Relaxed structures: Mg2SiO4

In Mg2SiO4, one Si atom in 6 was replaced by Ga or Bi. All runs used one cell of 42 atoms, in which the atoms and the lattice relaxed.

Mg2SiO4 (P-3m1), relaxed in HISS:
{"group": "P-3m1", "cell": {"a": 5.923, "c": 4.759}, "sites": [["Mg", "1a", 0, 0, 0], ["Mg", "3f", 0, 0.5, 0.5], ["O", "2d", "1/3", "2/3", 0.7354], ["O", "6i", 0.1892, 0.3784, 0.2224], ["Si", "2d", "1/3", "2/3", 0.0727]]}

Ga substituting for Si in Mg2SiO4 (P-3m1), 1 in 6, spin-polarized, relaxed in r2SCAN:
{"group": "R3", "cell": {"a": 10.291, "c": 14.486}, "sites": [["Ga", "3a", 0, 0, 0.3501], ["Mg", "9b", 0, 0.3345, 0.3357], ["Mg", "9b", 0.0024, 0.8344, 0.1631], ["Mg", "9b", 0.1653, 0.1646, 0.5025], ["Mg", "9b", 0.1662, 0.668, 0.5], ["O", "3a", 0, 0, 0.2287], ["O", "3a", 0, 0, 0.581], ["O", "3a", 0, 0, 0.9093], ["O", "9b", 0.0004, 0.525, 0.26], ["O", "9b", 0.0016, 0.1457, 0.7418], ["O", "9b", 0.0024, 0.5214, 0.9275], ["O", "9b", 0.0026, 0.667, 0.0882], ["O", "9b", 0.1462, 0.0016, 0.0692], ["O", "9b", 0.1468, 0.8107, 0.9256], ["O", "9b", 0.1573, 0.0002, 0.4159], ["Si", "3a", 0, 0, 0.021], ["Si", "3a", 0, 0, 0.6924], ["Si", "9b", 0.003, 0.6669, 0.9763]]}

Ga substituting for Si in Mg2SiO4 (P-3m1), 1 in 6, spin-polarized, relaxed in PBEsol:
{"group": "R3", "cell": {"a": 10.306, "c": 14.523}, "sites": [["Ga", "3a", 0, 0, 0.6841], ["Mg", "9b", 0.0002, 0.3342, 0.3361], ["Mg", "9b", 0.0023, 0.8342, 0.4968], ["Mg", "9b", 0.165, 0.1646, 0.8347], ["Mg", "9b", 0.1664, 0.6683, 0.8333], ["O", "3a", 0, 0, 0.242], ["O", "3a", 0, 0, 0.5622], ["O", "3a", 0, 0, 0.9135], ["O", "9b", 0.0001, 0.5239, 0.5935], ["O", "9b", 0.0003, 0.6682, 0.7554], ["O", "9b", 0.0017, 0.1461, 0.0749], ["O", "9b", 0.0022, 0.5213, 0.2607], ["O", "9b", 0.1462, 0.001, 0.4025], ["O", "9b", 0.147, 0.8112, 0.2591], ["O", "9b", 0.1579, 0.0001, 0.7494], ["Si", "3a", 0, 0, 0.0251], ["Si", "3a", 0, 0, 0.3539], ["Si", "9b", 0.0025, 0.6669, 0.3099]]}

Ga substituting for Si in Mg2SiO4 (P-3m1), 1 in 6, spin-polarized, relaxed in HSE06:
{"group": "R3", "cell": {"a": 10.304, "c": 14.49}, "sites": [["Ga", "3a", 0, 0, 0.6821], ["Mg", "9b", 0.0022, 0.8344, 0.496], ["Mg", "9b", 0.0043, 0.334, 0.0012], ["Mg", "9b", 0.1658, 0.6677, 0.8337], ["Mg", "9b", 0.1662, 0.1646, 0.8379], ["O", "3a", 0, 0, 0.2427], ["O", "3a", 0, 0, 0.5612], ["O", "3a", 0, 0, 0.915], ["O", "9b", 0.0006, 0.5259, 0.5936], ["O", "9b", 0.0017, 0.1454, 0.0754], ["O", "9b", 0.0028, 0.5216, 0.2609], ["O", "9b", 0.0041, 0.6672, 0.4214], ["O", "9b", 0.1458, 0.0013, 0.4022], ["O", "9b", 0.147, 0.8102, 0.2586], ["O", "9b", 0.1552, 0, 0.7491], ["Si", "3a", 0, 0, 0.0266], ["Si", "3a", 0, 0, 0.3544], ["Si", "9b", 0.0039, 0.667, 0.3095]]}

Ga substituting for Si in Mg2SiO4 (P-3m1), 1 in 6, spin-polarized, relaxed in HISS:
{"group": "R3", "cell": {"a": 10.264, "c": 14.445}, "sites": [["Ga", "3a", 0, 0, 0.3485], ["Mg", "9b", 0.0021, 0.8343, 0.1627], ["Mg", "9b", 0.0046, 0.3341, 0.6675], ["Mg", "9b", 0.1658, 0.6675, 0.5003], ["Mg", "9b", 0.1664, 0.1647, 0.5047], ["O", "3a", 0, 0, 0.2281], ["O", "3a", 0, 0, 0.5817], ["O", "3a", 0, 0, 0.9095], ["O", "9b", 0.0001, 0.1544, 0.4155], ["O", "9b", 0.0005, 0.5261, 0.2605], ["O", "9b", 0.0016, 0.1451, 0.7418], ["O", "9b", 0.0028, 0.5221, 0.9278], ["O", "9b", 0.004, 0.6673, 0.088], ["O", "9b", 0.1455, 0.0012, 0.0687], ["O", "9b", 0.1467, 0.8099, 0.9256], ["Si", "3a", 0, 0, 0.0209], ["Si", "3a", 0, 0, 0.6931], ["Si", "9b", 0.0039, 0.6671, 0.9763]]}

Bi substituting for Si in Mg2SiO4 (P-3m1), 1 in 6, spin-polarized, relaxed in r2SCAN:
{"group": "R3", "cell": {"a": 10.341, "c": 14.721}, "sites": [["Bi", "3a", 0, 0, 0.681], ["Mg", "9b", 0.0016, 0.3401, 0.671], ["Mg", "9b", 0.005, 0.8318, 0.4886], ["Mg", "9b", 0.1659, 0.6694, 0.8334], ["Mg", "9b", 0.1672, 0.1652, 0.8416], ["O", "3a", 0, 0, 0.2402], ["O", "3a", 0, 0, 0.5413], ["O", "3a", 0, 0, 0.9183], ["O", "9b", 0.0008, 0.6724, 0.7532], ["O", "9b", 0.0033, 0.1461, 0.0761], ["O", "9b", 0.0086, 0.5225, 0.2625], ["O", "9b", 0.1368, 0.8034, 0.9276], ["O", "9b", 0.1464, 0.0017, 0.3965], ["O", "9b", 0.1515, 0.8086, 0.258], ["O", "9b", 0.1658, 0.4988, 0.4293], ["Si", "3a", 0, 0, 0.0281], ["Si", "3a", 0, 0, 0.3504], ["Si", "9b", 0.0078, 0.6677, 0.3092]]}

Bi substituting for Si in Mg2SiO4 (P-3m1), 1 in 6, spin-polarized, relaxed in PBEsol:
{"group": "R3", "cell": {"a": 10.355, "c": 14.749}, "sites": [["Bi", "3a", 0, 0, 0.3473], ["Mg", "9b", 0.0017, 0.3397, 0.3376], ["Mg", "9b", 0.0052, 0.8318, 0.1553], ["Mg", "9b", 0.1659, 0.6694, 0.5001], ["Mg", "9b", 0.1671, 0.1653, 0.5081], ["O", "3a", 0, 0, 0.2078], ["O", "3a", 0, 0, 0.5844], ["O", "3a", 0, 0, 0.9065], ["O", "9b", 0.0012, 0.6727, 0.4205], ["O", "9b", 0.0033, 0.1466, 0.7427], ["O", "9b", 0.0088, 0.522, 0.9291], ["O", "9b", 0.1372, 0.8037, 0.5943], ["O", "9b", 0.1469, 0.0017, 0.0632], ["O", "9b", 0.1522, 0.809, 0.9247], ["O", "9b", 0.1654, 0.4983, 0.0957], ["Si", "3a", 0, 0, 0.017], ["Si", "3a", 0, 0, 0.6945], ["Si", "9b", 0.008, 0.6676, 0.9761]]}

Bi substituting for Si in Mg2SiO4 (P-3m1), 1 in 6, spin-polarized, relaxed in HSE06:
{"group": "R3", "cell": {"a": 10.354, "c": 14.71}, "sites": [["Bi", "3a", 0, 0, 0.3478], ["Mg", "9b", 0.0016, 0.3401, 0.3381], ["Mg", "9b", 0.0048, 0.8318, 0.1553], ["Mg", "9b", 0.1659, 0.6694, 0.5001], ["Mg", "9b", 0.1672, 0.1651, 0.5083], ["O", "3a", 0, 0, 0.2083], ["O", "3a", 0, 0, 0.5851], ["O", "3a", 0, 0, 0.907], ["O", "9b", 0, 0.5304, 0.2608], ["O", "9b", 0.0006, 0.6721, 0.4198], ["O", "9b", 0.0033, 0.1457, 0.7428], ["O", "9b", 0.0085, 0.5228, 0.9292], ["O", "9b", 0.1461, 0.0016, 0.0631], ["O", "9b", 0.151, 0.808, 0.9246], ["O", "9b", 0.1664, 0.0003, 0.4287], ["Si", "3a", 0, 0, 0.0172], ["Si", "3a", 0, 0, 0.6949], ["Si", "9b", 0.0078, 0.6676, 0.9757]]}

Bi substituting for Si in Mg2SiO4 (P-3m1), 1 in 6, spin-polarized, relaxed in HISS:
{"group": "R3", "cell": {"a": 10.31, "c": 14.665}, "sites": [["Bi", "3a", 0, 0, 0.681], ["Mg", "9b", 0.0016, 0.3401, 0.6712], ["Mg", "9b", 0.0048, 0.8319, 0.4886], ["Mg", "9b", 0.1658, 0.6694, 0.8335], ["Mg", "9b", 0.1672, 0.1651, 0.8417], ["O", "3a", 0, 0, 0.2404], ["O", "3a", 0, 0, 0.5418], ["O", "3a", 0, 0, 0.9186], ["O", "9b", 0.0001, 0.5308, 0.5944], ["O", "9b", 0.0005, 0.6721, 0.753], ["O", "9b", 0.0033, 0.1454, 0.0759], ["O", "9b", 0.0085, 0.5231, 0.2628], ["O", "9b", 0.1457, 0.0016, 0.3962], ["O", "9b", 0.1506, 0.8076, 0.2583], ["O", "9b", 0.1653, 0.0002, 0.7617], ["Si", "3a", 0, 0, 0.0281], ["Si", "3a", 0, 0, 0.3503], ["Si", "9b", 0.0077, 0.6675, 0.3093]]}
